Crystal record: KCoAsO4 (R-3)

The starting structure is that of NaNiAsO4 (R-3), with Ni replaced by Co, and Na replaced by K.

VASP relaxed the atoms and the lattice in PBE+U, with PBE PAW potentials (O, K_sv, Co, As), a 520 eV cutoff, Gaussian smearing of 0.05 eV, U = 3.32 eV on Co d and 5×5×5 k-points along the computed cell's own vectors. r2SCAN was run once at that geometry, with no U, from the same starting spins. The spins are collinear and spin–orbit coupling is left out, so no moment has an orbital part. An atom's moment is the part within a sphere round it, so the atoms' moments needn't add up to the cell's. In a test, such moments on V to Ni lay typically 0.2 to 0.4 μB from measured ordered moments. In a test, a search of spin orders like the one below ended with antiparallel spins for three in four known antiferromagnets, and with parallel ones for seven in eight ferromagnets.

Computing times, on virtual CPUs of a shared Intel Xeon server
Method | k-points | Work | Runs | Total CPU time
PBE+U (VASP) | 5×5×5 | 1 cell of 14 atoms, relaxed | 5 | 3 h
r2SCAN (VASP) | 5×5×5 | 1 cell of 14 atoms, fixed geometry | 1 | 21 min
A total includes any relaxation, mostly from another method's geometry, and further runs for band edges, spin states, other properties or references, whose cells and meshes can differ.

The PBE+U formation energy is against the pure elements, each relaxed by the same method but with no U on Co. It includes the fitted corrections of Wang et al. (2021) that the Materials Project uses: −0.687 eV for each O and −1.638 eV for each Co. In a test on known compounds, such values lay typically 0.05 eV per atom from measured enthalpies, and over 0.18 in one case of ten. It doesn't show whether the crystal is stable against other compounds.

Property | Method and value
Net spin moment of the 14-atom cell | PBE+U gives 6.00 μB, r2SCAN gives 6.00 μB
Formation energy | PBE+U gives −1.821 eV/atom
Volume | PBE+U gives 15.63 Å³ per atom

In PBE+U the state given has parallel spins, and a gap at the computed k-points. Its spins started with sizes of 4 μB on Co. The crystal was first relaxed from a start with parallel spins, and two other patterns of signs were then tried at that geometry. The first state is the one given. The nearest other had antiparallel spins that cancel, and lay within 1 meV per atom of Co of it, above or below. So small a difference leaves the true order open. The relaxation kept the symmetry of the atoms and their starting spins. Any distortions of under 0.02 Å were then averaged out.

The crystal is trigonal (R-3). Its 14-atom cell in fractional coordinates:
a, b, c = 5.109, 5.109, 10.121 Å; α, β, γ = 90°, 104.62°, 120°
O 0.2384 0.1192 0.3576
O 0.7616 0.8808 0.6424
O 0.755 0.0347 0.1256
O 0.245 0.9653 0.8744
O 0.4054 0.3706 0.1256
O 0.0909 0.7202 0.1256
O 0.9091 0.2798 0.8744
O 0.5946 0.6294 0.8744
K 0.5777 0.7888 0.3665
K 0.4223 0.2112 0.6335
Co 0.3288 0.6644 0.9932
Co 0.6712 0.3356 0.0068
As 0.1212 0.0606 0.1818
As 0.8788 0.9394 0.8182

Spin moments in μB, in the same order of atoms:
PBE+U: 0.02 0.02 0.06 0.06 0.06 0.06 0.06 0.06 0.00 0.00 2.73 2.73 0.02 0.02
r2SCAN: 0.02 0.02 0.07 0.07 0.07 0.07 0.07 0.07 0.00 0.00 2.69 2.69 0.02 0.02

The measured lattice constant a is 5.03957 Å at 295 K (Haraguchi et al., 2025), while PBE+U gives 5.109 Å. The measured lattice constant c is 28.7642 Å at 295 K (Haraguchi et al., 2025), while PBE+U gives 29.046 Å. The measured saturation moment per atom is 0.3143 μB at 2 K (Haraguchi et al., 2025; it includes the orbital moment), while PBE+U gives 0.43 μB.